Crystal record: IrNiGe2 (Pmc21)

This crystal was modelled from PdNiGe2 (Pmc21; itself made from NiGe by substitution) by replacing Pd by Ir.

The geometry is from LDA (420 eV cutoff) under symmetry constraints. Values from the machine-learned potential PET-OMat-S follow a separate relaxation.

Computing times, on virtual CPUs of a shared Intel Xeon (Granite Rapids) server
Method | k-points | One run
LDA | 11×7×7 | 2.1 min on 2 CPUs
r2SCAN | 11×7×7 | 4.6 min on 1 CPU
PET-OMat-S | n/a | under 1 s on 1 CPU
One run is the wall time to compute the 8-atom cell from scratch, at fixed geometry with those k-points, plus any analysis of its bands, orbitals and charges, which differs between methods.

The density of states is a broadened average over interpolated bands, and can be 20% or more from the value at the Fermi level itself. The properties listed below are for a state with no moment on Ni.

The crystal is orthorhombic (Pmc21). Its primitive cell in extended XYZ format, in Å:
8
Lattice="3.49 0 0 0 5.9236 0 0 0 5.3995" pbc="T T T"
Ni 1.745 2.634 2.671
Ni 1.745 3.289 5.37
Ge 1.745 4.86 1.69
Ge 0 3.87 3.715
Ge 1.745 1.063 4.39
Ge 0 2.054 1.016
Ir 0 0.34 2.723
Ir 0 5.584 0.023

At 0 K, PET-OMat-S finds no imaginary vibration in a supercell of 64 atoms.

Method | Formation energy (eV/atom) | Volume per atom (Å³) | Bulk modulus (GPa) | Density of states at E_F (states/eV per atom)
LDA | −0.367 | 13.95 | n/a | 0.31
PET-OMat-S | −0.303 | 14.83 | 150 | n/a

It has no band gap in LDA.